Relaxed structures: Hf5S6Se4

The S and Se atoms of Hf5S6Se4 were arranged in different patterns on the sites that they share. All patterns used one cell of 15 atoms with 10 of these sites, and the atoms and the lattice relaxed.

Hf5S6Se4 (P-3m1), P-3m1 order with 40% unlike pairs, relaxed in PBE+D3(BJ) (GPAW):
{"group": "P-3m1", "cell": {"a": 3.65, "c": 29.394}, "sites": [["Hf", "1a", 0, 0, 0], ["Hf", "2c", 0, 0, 0.2023], ["Hf", "2c", 0, 0, 0.4037], ["S", "2d", "1/3", "2/3", 0.5482], ["S", "2d", "1/3", "2/3", 0.7496], ["S", "2d", "1/3", "2/3", 0.9511], ["Se", "2d", "1/3", "2/3", 0.1466], ["Se", "2d", "1/3", "2/3", 0.348]]}

Hf5S6Se4 (P-3m1), P-3m1 order with 20% unlike pairs, relaxed in PBE+D3(BJ) (GPAW):
{"group": "P-3m1", "cell": {"a": 3.65, "c": 29.379}, "sites": [["Hf", "1a", 0, 0, 0], ["Hf", "2c", 0, 0, 0.2014], ["Hf", "2c", 0, 0, 0.3949], ["S", "2d", "1/3", "2/3", 0.1524], ["S", "2d", "1/3", "2/3", 0.3468], ["S", "2d", "1/3", "2/3", 0.7497], ["Se", "2d", "1/3", "2/3", 0.5493], ["Se", "2d", "1/3", "2/3", 0.945]]}

Hf5S6Se4 (P-3m1), P-3m1 order with 10% unlike pairs, relaxed in PBE+D3(BJ) (GPAW):
{"group": "P-3m1", "cell": {"a": 3.65, "c": 29.373}, "sites": [["Hf", "1a", 0, 0, 0], ["Hf", "2c", 0, 0, 0.1946], ["Hf", "2c", 0, 0, 0.3961], ["S", "2d", "1/3", "2/3", 0.1457], ["S", "2d", "1/3", "2/3", 0.7564], ["S", "2d", "1/3", "2/3", 0.9511], ["Se", "2d", "1/3", "2/3", 0.3411], ["Se", "2d", "1/3", "2/3", 0.5489]]}
